Relaxed structures: YSc3In2N6

In YSc3In2N6, one N atom in 12 (next to 4 In and 2 Sc) was replaced by C or As. All runs used one cell of 24 atoms, in which the atoms and the lattice relaxed.

YSc3In2N6 (P2/m), relaxed in vdW-DF2 (VASP):
{"group": "P2/m", "cell": {"a": 5.836, "b": 3.347, "c": 8.153, "beta": 90.35}, "sites": [["In", "2n", 0.3315, 0.5, 0.8342], ["N", "1b", 0, 0.5, 0], ["N", "1d", 0.5, 0, 0], ["N", "2m", 0.1512, 0, 0.6623], ["N", "2n", 0.312, 0.5, 0.3309], ["Sc", "1f", 0, 0.5, 0.5], ["Sc", "2m", 0.1597, 0, 0.1665], ["Y", "1g", 0.5, 0, 0.5]]}

C substituting for N (next to 4 In and 2 Sc) in YSc3In2N6 (P2/m), 1 in 12, spin-polarized, relaxed in r2SCAN (VASP):
{"group": "C2/m", "cell": {"a": 11.464, "b": 6.547, "c": 9.804, "beta": 125.04}, "sites": [["C", "2a", 0, 0, 0], ["In", "8j", 0.0004, 0.2493, 0.8332], ["N", "2b", 0, 0.5, 0], ["N", "4e", 0.25, 0.25, 0], ["N", "4i", 0.004, 0.5, 0.6658], ["N", "4i", 0.0055, 0, 0.6626], ["N", "8j", 0.2396, 0.2488, 0.668], ["Sc", "4h", 0, 0.2478, 0.5], ["Sc", "4i", 0.2444, 0.5, 0.8317], ["Sc", "4i", 0.2473, 0, 0.8336], ["Y", "4i", 0.2496, 0, 0.4997]]}

C substituting for N (next to 4 In and 2 Sc) in YSc3In2N6 (P2/m), 1 in 12, spin-polarized, relaxed in PBEsol (VASP):
{"group": "C2/m", "cell": {"a": 11.411, "b": 6.499, "c": 9.733, "beta": 125.06}, "sites": [["C", "2a", 0, 0, 0], ["In", "8j", 0.0001, 0.2487, 0.8329], ["N", "2b", 0, 0.5, 0], ["N", "4e", 0.25, 0.25, 0], ["N", "4i", 0.0038, 0.5, 0.6649], ["N", "4i", 0.0054, 0, 0.6616], ["N", "8j", 0.2385, 0.2488, 0.6676], ["Sc", "4h", 0, 0.248, 0.5], ["Sc", "4i", 0.2443, 0.5, 0.8325], ["Sc", "4i", 0.2471, 0, 0.8337], ["Y", "4i", 0.2496, 0, 0.4996]]}

C substituting for N (next to 4 In and 2 Sc) in YSc3In2N6 (P2/m), 1 in 12, spin-polarized, relaxed in vdW-DF2 (VASP):
{"group": "C2/m", "cell": {"a": 11.759, "b": 6.679, "c": 10.01, "beta": 124.98}, "sites": [["C", "2b", 0, 0.5, 0], ["In", "8j", 0.0012, 0.2512, 0.8343], ["N", "2a", 0, 0, 0], ["N", "4e", 0.25, 0.25, 0], ["N", "4i", 0.004, 0, 0.6641], ["N", "4i", 0.0053, 0.5, 0.6602], ["N", "8j", 0.2367, 0.2509, 0.6661], ["Sc", "4h", 0, 0.253, 0.5], ["Sc", "4i", 0.2414, 0, 0.8295], ["Sc", "4i", 0.2445, 0.5, 0.8312], ["Y", "4i", 0.25, 0, 0.5]]}

As substituting for N (next to 4 In and 2 Sc) in YSc3In2N6 (P2/m), 1 in 12, relaxed in r2SCAN (VASP):
{"group": "C2/m", "cell": {"a": 11.768, "b": 6.666, "c": 9.906, "beta": 125.11}, "sites": [["As", "2b", 0, 0.5, 0], ["In", "8j", 0.0053, 0.2335, 0.8255], ["N", "2a", 0, 0, 0], ["N", "4e", 0.25, 0.25, 0], ["N", "4i", 0.0012, 0, 0.6614], ["N", "4i", 0.0055, 0.5, 0.6603], ["N", "8j", 0.2343, 0.2533, 0.6629], ["Sc", "4h", 0, 0.2613, 0.5], ["Sc", "4i", 0.2299, 0, 0.8231], ["Sc", "4i", 0.2494, 0.5, 0.8317], ["Y", "4i", 0.2443, 0.5, 0.4915]]}

As substituting for N (next to 4 In and 2 Sc) in YSc3In2N6 (P2/m), 1 in 12, relaxed in PBEsol (VASP):
{"group": "C2/m", "cell": {"a": 11.692, "b": 6.626, "c": 9.836, "beta": 125.13}, "sites": [["As", "2a", 0, 0, 0], ["In", "8j", 0.0037, 0.2667, 0.8233], ["N", "2b", 0, 0.5, 0], ["N", "4e", 0.25, 0.25, 0], ["N", "4i", 0.0007, 0.5, 0.6588], ["N", "4i", 0.0056, 0, 0.6595], ["N", "8j", 0.2342, 0.2462, 0.663], ["Sc", "4h", 0, 0.2389, 0.5], ["Sc", "4i", 0.2289, 0.5, 0.824], ["Sc", "4i", 0.2498, 0, 0.832], ["Y", "4i", 0.2439, 0, 0.4906]]}

As substituting for N (next to 4 In and 2 Sc) in YSc3In2N6 (P2/m), 1 in 12, relaxed in vdW-DF2 (VASP):
{"group": "C2/m", "cell": {"a": 12.105, "b": 6.809, "c": 10.115, "beta": 125.0}, "sites": [["As", "2a", 0, 0, 0], ["In", "8j", 0.0086, 0.2674, 0.8271], ["N", "2b", 0, 0.5, 0], ["N", "4e", 0.25, 0.25, 0], ["N", "4i", 0.002, 0.5, 0.6606], ["N", "4i", 0.0054, 0, 0.6577], ["N", "8j", 0.2304, 0.2474, 0.6604], ["Sc", "4h", 0, 0.2372, 0.5], ["Sc", "4i", 0.2283, 0.5, 0.8199], ["Sc", "4i", 0.2468, 0, 0.8283], ["Y", "4i", 0.2446, 0, 0.4915]]}
